Relaxed structures: TaB

In TaB, one Ta atom in 14 was replaced by Zr or Nb. All runs used one cell of 28 atoms, in which the atoms and the lattice relaxed.

TaB (Cmcm), relaxed in r2SCAN+D3(BJ):
{"group": "Cmcm", "cell": {"a": 3.265, "b": 8.655, "c": 3.143}, "sites": [["B", "4c", 0, 0.44, 0.25], ["Ta", "4c", 0, 0.1454, 0.25]]}

Zr substituting for Ta in TaB (Cmcm), 1 in 14, relaxed in r2SCAN:
28
Lattice="6.5786 0 -3.1634 4.934 4.3665 3.1635 4.934 -4.3665 3.1635" pbc="T T T"
Ta 6.568 -1.254 -0.781
Ta 9.869 -1.261 -0.786
B 4.934 0.527 -0.791
B 8.226 0.53 -0.793
Ta 8.22 -3.098 0.794
Ta 11.512 -3.092 0.796
B 1.645 -0.487 0.791
B 4.931 -0.52 0.789
B 8.227 -0.524 0.792
B 11.498 -0.539 0.79
Ta 3.29 1.275 0.786
Ta 6.582 1.268 0.788
Ta 9.867 1.269 0.788
B 9.871 3.846 0.793
B 6.576 -3.837 2.375
Ta 6.576 -1.273 2.37
Ta 9.868 -1.279 2.373
Ta 13.16 -1.273 2.375
B 4.918 0.506 2.354
B 8.241 0.501 2.356
B 11.495 0.501 2.389
B 14.818 0.506 2.392
Ta 4.933 3.105 2.368
Ta 8.234 3.113 2.362
B 8.238 -0.539 3.955
B 11.509 -0.524 3.954
Zr 6.579 1.287 3.954
Ta 9.869 1.269 3.957

Zr substituting for Ta in TaB (Cmcm), 1 in 14, relaxed in PBEsol:
28
Lattice="6.5509 0 -3.1526 4.9132 4.3464 3.1526 4.9132 -4.3464 3.1526" pbc="T T T"
Ta 6.541 -1.251 -0.779
Ta 9.827 -1.258 -0.784
B 4.913 0.525 -0.788
B 8.191 0.528 -0.791
Ta 8.186 -3.083 0.791
Ta 11.463 -3.076 0.793
B 1.638 -0.487 0.788
B 4.91 -0.52 0.787
B 8.192 -0.524 0.788
B 11.45 -0.536 0.787
Ta 3.276 1.27 0.783
Ta 6.554 1.264 0.785
Ta 9.826 1.264 0.786
B 9.83 3.826 0.79
B 4.898 0.506 2.347
B 8.205 0.502 2.349
B 6.548 -3.819 2.367
Ta 6.548 -1.267 2.362
Ta 9.826 -1.274 2.364
Ta 13.104 -1.267 2.367
B 11.447 0.502 2.38
B 14.755 0.506 2.382
Ta 4.912 3.089 2.36
Ta 8.198 3.095 2.355
B 8.202 -0.536 3.941
B 11.461 -0.524 3.941
Zr 6.551 1.281 3.941
Ta 9.827 1.264 3.943

Zr substituting for Ta in TaB (Cmcm), 1 in 14, relaxed in r2SCAN+D3(BJ):
28
Lattice="6.5519 0 -3.1522 4.914 4.3503 3.1523 4.914 -4.3503 3.1523" pbc="T T T"
Ta 6.542 -1.251 -0.778
Ta 9.829 -1.258 -0.784
B 4.914 0.525 -0.788
B 8.193 0.528 -0.791
Ta 8.187 -3.086 0.791
Ta 11.465 -3.079 0.793
B 1.638 -0.486 0.788
B 4.911 -0.52 0.786
B 8.194 -0.523 0.789
B 11.451 -0.537 0.787
Ta 3.277 1.271 0.783
Ta 6.555 1.264 0.786
Ta 9.827 1.265 0.786
B 9.831 3.831 0.79
B 4.898 0.506 2.346
B 8.207 0.501 2.348
B 6.549 -3.822 2.367
Ta 6.549 -1.269 2.362
Ta 9.828 -1.276 2.364
Ta 13.107 -1.269 2.367
B 11.448 0.501 2.38
B 14.758 0.506 2.383
Ta 4.913 3.092 2.36
Ta 8.2 3.099 2.354
B 8.204 -0.537 3.941
B 11.462 -0.523 3.94
Zr 6.552 1.283 3.94
Ta 9.829 1.265 3.943

Zr substituting for Ta in TaB (Cmcm), 1 in 14, relaxed in HSE06:
28
Lattice="6.5679 0 -3.1597 4.926 4.3595 3.1599 4.926 -4.3595 3.1599" pbc="T T T"
Ta 6.558 -1.252 -0.78
Ta 9.853 -1.259 -0.786
B 4.926 0.526 -0.79
B 8.213 0.529 -0.792
Ta 8.207 -3.094 0.792
Ta 11.493 -3.087 0.796
B 1.642 -0.488 0.79
B 4.923 -0.52 0.788
B 8.214 -0.524 0.791
B 11.48 -0.538 0.789
Ta 3.285 1.272 0.784
Ta 6.571 1.266 0.788
Ta 9.852 1.266 0.787
B 9.855 3.84 0.792
B 6.565 -3.83 2.373
Ta 6.565 -1.27 2.368
Ta 9.852 -1.277 2.37
Ta 13.139 -1.27 2.372
B 4.911 0.507 2.352
B 8.226 0.502 2.355
B 11.477 0.502 2.385
B 14.793 0.507 2.388
Ta 4.925 3.1 2.366
Ta 8.22 3.107 2.36
B 11.49 -0.524 3.949
Zr 6.568 1.282 3.95
B 8.223 -0.538 3.951
Ta 9.852 1.266 3.953

Nb substituting for Ta in TaB (Cmcm), 1 in 14, relaxed in r2SCAN:
28
Lattice="6.5597 0 -3.1538 4.9198 4.3468 3.1539 4.9198 -4.3468 3.1539" pbc="T T T"
Ta 6.56 -1.263 -0.788
Ta 9.839 -1.263 -0.789
B 4.92 0.52 -0.788
B 8.2 0.523 -0.789
Ta 8.2 -3.084 0.791
Ta 11.479 -3.082 0.788
B 1.64 -0.512 0.788
B 4.919 -0.521 0.788
B 8.2 -0.522 0.787
B 11.477 -0.522 0.789
Ta 3.28 1.265 0.789
Ta 6.56 1.263 0.786
Ta 9.839 1.263 0.788
B 9.84 3.826 0.789
B 6.56 -3.823 2.366
Ta 6.56 -1.262 2.365
Ta 9.84 -1.264 2.365
Ta 13.12 -1.262 2.366
B 4.917 0.517 2.362
B 8.202 0.518 2.363
B 11.477 0.518 2.368
B 14.762 0.517 2.369
Ta 4.92 3.084 2.366
Ta 8.2 3.084 2.365
B 8.202 -0.522 3.942
B 11.479 -0.522 3.944
Nb 6.56 1.264 3.942
Ta 9.84 1.263 3.943

Nb substituting for Ta in TaB (Cmcm), 1 in 14, relaxed in PBEsol:
28
Lattice="6.5327 0 -3.1432 4.8998 4.3277 3.1437 4.8998 -4.3277 3.1437" pbc="T T T"
Ta 6.533 -1.259 -0.786
Ta 9.799 -1.259 -0.786
B 4.9 0.519 -0.786
B 8.166 0.522 -0.786
Ta 8.166 -3.069 0.788
Ta 11.432 -3.068 0.786
B 1.633 -0.513 0.786
B 4.899 -0.52 0.785
B 8.166 -0.521 0.785
B 11.431 -0.519 0.786
Ta 3.267 1.26 0.786
Ta 6.533 1.259 0.784
Ta 9.799 1.259 0.786
B 9.8 3.808 0.787
B 6.533 -3.806 2.358
Ta 6.533 -1.258 2.358
Ta 9.799 -1.26 2.358
Ta 13.066 -1.258 2.358
B 4.898 0.517 2.355
B 8.168 0.517 2.356
B 11.431 0.517 2.36
B 14.701 0.517 2.361
Ta 4.9 3.068 2.358
Ta 8.166 3.069 2.358
B 8.168 -0.519 3.93
B 11.432 -0.521 3.931
Nb 6.533 1.259 3.93
Ta 9.8 1.259 3.93

Nb substituting for Ta in TaB (Cmcm), 1 in 14, relaxed in r2SCAN+D3(BJ):
28
Lattice="6.5335 0 -3.1435 4.9002 4.3294 3.1436 4.9002 -4.3294 3.1436" pbc="T T T"
Ta 6.534 -1.259 -0.786
Ta 9.8 -1.259 -0.786
B 4.9 0.519 -0.786
B 8.167 0.523 -0.786
Ta 8.167 -3.071 0.788
Ta 11.433 -3.069 0.786
B 1.633 -0.512 0.786
B 4.899 -0.52 0.785
B 8.167 -0.521 0.785
B 11.432 -0.52 0.786
Ta 3.267 1.26 0.786
Ta 6.534 1.259 0.784
Ta 9.8 1.259 0.785
B 9.801 3.809 0.787
B 6.534 -3.807 2.358
Ta 6.533 -1.258 2.358
Ta 9.8 -1.26 2.358
Ta 13.067 -1.258 2.358
B 4.898 0.517 2.355
B 8.169 0.517 2.355
B 11.431 0.517 2.361
B 14.703 0.517 2.361
Ta 4.901 3.07 2.358
Ta 8.167 3.071 2.358
B 8.169 -0.52 3.929
B 11.433 -0.521 3.931
Nb 6.534 1.26 3.929
Ta 9.801 1.259 3.93

Nb substituting for Ta in TaB (Cmcm), 1 in 14, relaxed in HSE06:
28
Lattice="6.5492 0 -3.1503 4.9118 4.34 3.15 4.9118 -4.34 3.15" pbc="T T T"
Ta 6.55 -1.262 -0.788
Ta 9.823 -1.262 -0.788
B 4.912 0.519 -0.788
B 8.186 0.522 -0.788
Ta 8.187 -3.079 0.789
Ta 11.461 -3.078 0.787
B 1.637 -0.514 0.787
B 4.911 -0.52 0.787
B 8.187 -0.521 0.786
B 11.46 -0.519 0.787
Ta 3.275 1.262 0.788
Ta 6.549 1.261 0.785
Ta 9.823 1.261 0.787
B 9.824 3.82 0.788
B 6.549 -3.818 2.363
Ta 6.549 -1.26 2.363
Ta 9.824 -1.262 2.362
Ta 13.098 -1.26 2.362
B 4.91 0.518 2.36
B 8.187 0.518 2.361
B 11.46 0.518 2.364
B 14.737 0.518 2.364
Ta 4.913 3.078 2.363
Ta 8.186 3.078 2.363
B 8.187 -0.519 3.937
B 11.461 -0.521 3.938
Nb 6.549 1.261 3.937
Ta 9.824 1.261 3.938
